Crystal record: Hg2Mn3O5 (I4/mmm)

Hg2Mn3O5 was derived from Cd2Mn3O5 (I4/mmm; itself made from MnO by substitution) by replacing Cd by Hg.

Method
PBEsol: plane-wave DFT (VASP), gave the structure
MACE-MPA-0: machine-learned potential, relaxed for itself

Computing times, on virtual CPUs of a shared server
Method | k-points | One run
PBEsol (VASP) | 10×10×10 | 3 min on 12 CPUs
MACE-MPA-0 | n/a | under 1 s on 1 CPU
One run is the wall time to compute the 10-atom cell from scratch, at fixed geometry with those k-points, plus any analysis of its bands, orbitals and charges, which differs between methods.

An atom moved by 1.6 Å as the cell relaxed, so its bonds may not be those that it was built with. The cell's proportions changed by 53% as it relaxed. A machine-learned potential finds that this structure, once disturbed, distorts and gains at least 33 meV per atom. The density of states is a broadened average over interpolated bands, and can be 20% or more from the value at the Fermi level itself. PBEsol often misses the gap of magnetic compounds like this one. The formation energy's elemental references include antiferromagnetic fcc Mn. The spins were started parallel, and another order may lie lower.

Structure
data_Hg2Mn3O5
_symmetry_space_group_name_H-M 'I4/mmm'
_symmetry_Int_Tables_number 139
_cell_length_a 2.879
_cell_length_b 2.879
_cell_length_c 30.591
_cell_angle_alpha 90
_cell_angle_beta 90
_cell_angle_gamma 90
loop_
_atom_site_label
_atom_site_fract_x
_atom_site_fract_y
_atom_site_fract_z
O1 0 0 0.3443
O2 0 0 0
O3 0 0 0.2208
Mn1 0 0 0.2889
Mn2 0 0 0.5
Hg1 0 0 0.103

Properties
Property | PBEsol | MACE-MPA-0
Formation energy (eV/atom) | −1.001 | n/a
Spin moment per atom (μB) | 1.08 | n/a
Volume per atom (Å³) | 12.68 | 15.49
Density of states at E_F (states/eV per atom) | 0.38 | n/a

It has no band gap in PBEsol, and the states at the Fermi level are mainly Mn d and O p.

Stability
At 0 K, MACE-MPA-0 finds almost no stiffness against one strain.